Computed properties of Al2B6N5P3 (P3m1)

The starting structure is that of BN (P6_3mc), with 1/4 of the B replaced by Al and 3/8 of the N replaced by P in one ordered arrangement.

The geometry is from r2SCAN (VASP, 520 eV cutoff) under symmetry constraints. Single-point runs followed with the hybrid HSE06 (Quantum ESPRESSO).

Computing times, on virtual CPUs of a shared Intel Xeon server
Method | k-points | One run
r2SCAN (VASP) | 10×10×1 | not given
LAK (VASP) | 10×10×1 | not given
TM (VASP) | 10×10×1 | not given
HSE06 (Quantum ESPRESSO) | 6×6×1 | 5.2 min on 16 CPUs
r2SCAN0 (VASP) | 6×6×1 | not given
One run is the wall time to compute the 16-atom cell from scratch, at fixed geometry with those k-points, plus any analysis of its bands, orbitals and charges, which differs between methods.

The formation energy's elemental references include orthorhombic P. Optical values are for the mean permittivity over polarisations, from direct transitions, broadened by 0.1 eV or more, and lack excitons, local fields and phonons. They have a k-mesh of their own (14×14×2), which can leave them a few per cent off. For HSE06 they come from the transitions of r2SCAN, all moved by the difference between the direct gaps, which can jump by a few tenths of an eV where that gap changes its k-point or its bands. The onset of absorption is not the band gap. In tests on known crystals, it was typically 23% too low in PBEsol and 8% too low in r2SCAN, but 9% too high with the hybrid HSE06.

data_Al2B6N5P3
_symmetry_space_group_name_H-M 'P3m1'
_symmetry_Int_Tables_number 156
_cell_length_a 2.953
_cell_length_b 2.953
_cell_length_c 19.712
_cell_angle_alpha 90
_cell_angle_beta 90
_cell_angle_gamma 120
loop_
_atom_site_label
_atom_site_fract_x
_atom_site_fract_y
_atom_site_fract_z
B1 0.3333 0.6667 0.2299
B2 0 0 0.1223
B3 0.3333 0.6667 0.4754
B4 0 0 0.3686
B5 0.3333 0.6667 0.0179
B6 0 0 0.8786
N1 0.3333 0.6667 0.1488
N2 0 0 0.0434
N3 0.3333 0.6667 0.3942
N4 0.3333 0.6667 0.67
N5 0 0 0.7984
Al1 0.3333 0.6667 0.7652
Al2 0 0 0.6355
P1 0 0 0.2688
P2 0 0 0.5148
P3 0.3333 0.6667 0.9182

Property | Method and value
Band gap (eV) | r2SCAN gives 0.47, HSE06 gives 1.02
Formation energy (eV/atom) | r2SCAN gives −0.617
Volume per atom (Å³) | r2SCAN gives 9.30
Onset of strong absorption (10 per μm), in eV | r2SCAN gives 3.74, HSE06 gives 4.36

In r2SCAN the valence edge is mainly B p and P p. r2SCAN0 typically makes a semiconductor's gap 0.7 eV too wide. The hybrid r2SCAN0 in the program VASP disagrees on the band gap, giving 1.83 eV. The tight-binding model GFN1-xTB disagrees on the band gap, giving 0.00 eV.

At 0 K, PBEsol in the program VASP finds no imaginary vibration at the zone centre, though the machine-learned potential SevenNet-0 finds it unstable, with imaginary vibration in a supercell of 64 atoms (down to 161i cm⁻¹).